Relaxed structures: Co6GaAl5

Biaxial strain was applied to Co6GaAl5 in the (001) plane. Positive strain is tensile. The atoms and the rest of the lattice relaxed, so that the only stress is the imposed one.

Co6GaAl5 (Cmmm), relaxed in PBEsol:
{"group": "Cmmm", "cell": {"a": 3.995, "b": 11.986, "c": 5.65}, "sites": [["Al", "2c", 0, 0.5, 0.5], ["Al", "4i", 0, 0.1677, 0], ["Al", "4j", 0, 0.1669, 0.5], ["Co", "4k", 0, 0, 0.2497], ["Co", "8n", 0, 0.3336, 0.25], ["Ga", "2b", 0, 0.5, 0]]}

Co6GaAl5 (Cmmm), relaxed in HSE06:
{"group": "Cmmm", "cell": {"a": 3.979, "b": 11.944, "c": 5.628}, "sites": [["Al", "2c", 0, 0.5, 0.5], ["Al", "4i", 0, 0.1673, 0], ["Al", "4j", 0, 0.1668, 0.5], ["Co", "4k", 0, 0, 0.2514], ["Co", "8n", 0, 0.3329, 0.2506], ["Ga", "2b", 0, 0.5, 0]]}

Co6GaAl5 (Cmmm), -0.5% biaxial strain in the (001) plane, relaxed in r2SCAN:
{"group": "Cmmm", "cell": {"a": 3.978, "b": 11.931, "c": 5.676}, "sites": [["Al", "2c", 0, 0.5, 0.5], ["Al", "4i", 0, 0.1676, 0], ["Al", "4j", 0, 0.1669, 0.5], ["Co", "4k", 0, 0, 0.2503], ["Co", "8n", 0, 0.3334, 0.2502], ["Ga", "2b", 0, 0.5, 0]]}

Co6GaAl5 (Cmmm), -0.5% biaxial strain in the (001) plane, relaxed in PBEsol:
{"group": "Cmmm", "cell": {"a": 3.975, "b": 11.927, "c": 5.678}, "sites": [["Al", "2c", 0, 0.5, 0.5], ["Al", "4i", 0, 0.1677, 0], ["Al", "4j", 0, 0.1669, 0.5], ["Co", "4k", 0, 0, 0.2498], ["Co", "8n", 0, 0.3336, 0.2501], ["Ga", "2b", 0, 0.5, 0]]}

Co6GaAl5 (Cmmm), -0.5% biaxial strain in the (001) plane, relaxed in HSE06:
{"group": "Cmmm", "cell": {"a": 3.959, "b": 11.883, "c": 5.647}, "sites": [["Al", "2c", 0, 0.5, 0.5], ["Al", "4i", 0, 0.1673, 0], ["Al", "4j", 0, 0.1668, 0.5], ["Co", "4k", 0, 0, 0.2515], ["Co", "8n", 0, 0.3329, 0.2507], ["Ga", "2b", 0, 0.5, 0]]}

Co6GaAl5 (Cmmm), +0.5% biaxial strain in the (001) plane, relaxed in r2SCAN:
{"group": "Cmmm", "cell": {"a": 4.018, "b": 12.051, "c": 5.631}, "sites": [["Al", "2c", 0, 0.5, 0.5], ["Al", "4i", 0, 0.1677, 0], ["Al", "4j", 0, 0.1669, 0.5], ["Co", "4k", 0, 0, 0.25], ["Co", "8n", 0, 0.3334, 0.2502], ["Ga", "2b", 0, 0.5, 0]]}

Co6GaAl5 (Cmmm), +0.5% biaxial strain in the (001) plane, relaxed in PBEsol:
{"group": "Cmmm", "cell": {"a": 4.015, "b": 12.046, "c": 5.625}, "sites": [["Al", "2c", 0, 0.5, 0.5], ["Al", "4i", 0, 0.1678, 0], ["Al", "4j", 0, 0.1669, 0.5], ["Co", "4k", 0, 0, 0.2496], ["Co", "8n", 0, 0.3336, 0.25], ["Ga", "2b", 0, 0.5, 0]]}

Co6GaAl5 (Cmmm), +0.5% biaxial strain in the (001) plane, relaxed in HSE06:
{"group": "Cmmm", "cell": {"a": 3.999, "b": 12.003, "c": 5.611}, "sites": [["Al", "2c", 0, 0.5, 0.5], ["Al", "4i", 0, 0.1674, 0], ["Al", "4j", 0, 0.1668, 0.5], ["Co", "4k", 0, 0, 0.2513], ["Co", "8n", 0, 0.3329, 0.2506], ["Ga", "2b", 0, 0.5, 0]]}

Co6GaAl5 (Cmmm), +1% biaxial strain in the (001) plane, relaxed in r2SCAN:
{"group": "Cmmm", "cell": {"a": 4.038, "b": 12.111, "c": 5.611}, "sites": [["Al", "2c", 0, 0.5, 0.5], ["Al", "4i", 0, 0.1678, 0], ["Al", "4j", 0, 0.1669, 0.5], ["Co", "4k", 0, 0, 0.2499], ["Co", "8n", 0, 0.3334, 0.2501], ["Ga", "2b", 0, 0.5, 0]]}

Co6GaAl5 (Cmmm), +1% biaxial strain in the (001) plane, relaxed in PBEsol:
{"group": "Cmmm", "cell": {"a": 4.035, "b": 12.106, "c": 5.602}, "sites": [["Al", "2c", 0, 0.5, 0.5], ["Al", "4i", 0, 0.1678, 0], ["Al", "4j", 0, 0.1669, 0.5], ["Co", "4k", 0, 0, 0.2494], ["Co", "8n", 0, 0.3336, 0.25], ["Ga", "2b", 0, 0.5, 0]]}

Co6GaAl5 (Cmmm), +1% biaxial strain in the (001) plane, relaxed in HSE06:
{"group": "Cmmm", "cell": {"a": 4.019, "b": 12.062, "c": 5.594}, "sites": [["Al", "2c", 0, 0.5, 0.5], ["Al", "4i", 0, 0.1674, 0], ["Al", "4j", 0, 0.1668, 0.5], ["Co", "4k", 0, 0, 0.2512], ["Co", "8n", 0, 0.3329, 0.2506], ["Ga", "2b", 0, 0.5, 0]]}

Co6GaAl5 (Cmmm), +1% biaxial strain in the (001) plane, other dimensions held, relaxed in r2SCAN:
{"group": "Cmmm", "cell": {"a": 4.038, "b": 12.111, "c": 5.652}, "sites": [["Al", "2c", 0, 0.5, 0.5], ["Al", "4i", 0, 0.1678, 0], ["Al", "4j", 0, 0.1669, 0.5], ["Co", "4k", 0, 0, 0.2499], ["Co", "8n", 0, 0.3334, 0.2501], ["Ga", "2b", 0, 0.5, 0]]}

Co6GaAl5 (Cmmm), +1% biaxial strain in the (001) plane, other dimensions held, relaxed in PBEsol:
{"group": "Cmmm", "cell": {"a": 4.035, "b": 12.106, "c": 5.65}, "sites": [["Al", "2c", 0, 0.5, 0.5], ["Al", "4i", 0, 0.1678, 0], ["Al", "4j", 0, 0.1669, 0.5], ["Co", "4k", 0, 0, 0.2495], ["Co", "8n", 0, 0.3336, 0.25], ["Ga", "2b", 0, 0.5, 0]]}

Co6GaAl5 (Cmmm), +1% biaxial strain in the (001) plane, other dimensions held, relaxed in HSE06:
{"group": "Cmmm", "cell": {"a": 4.019, "b": 12.062, "c": 5.629}, "sites": [["Al", "2c", 0, 0.5, 0.5], ["Al", "4i", 0, 0.1674, 0], ["Al", "4j", 0, 0.1668, 0.5], ["Co", "4k", 0, 0, 0.2512], ["Co", "8n", 0, 0.3329, 0.2506], ["Ga", "2b", 0, 0.5, 0]]}
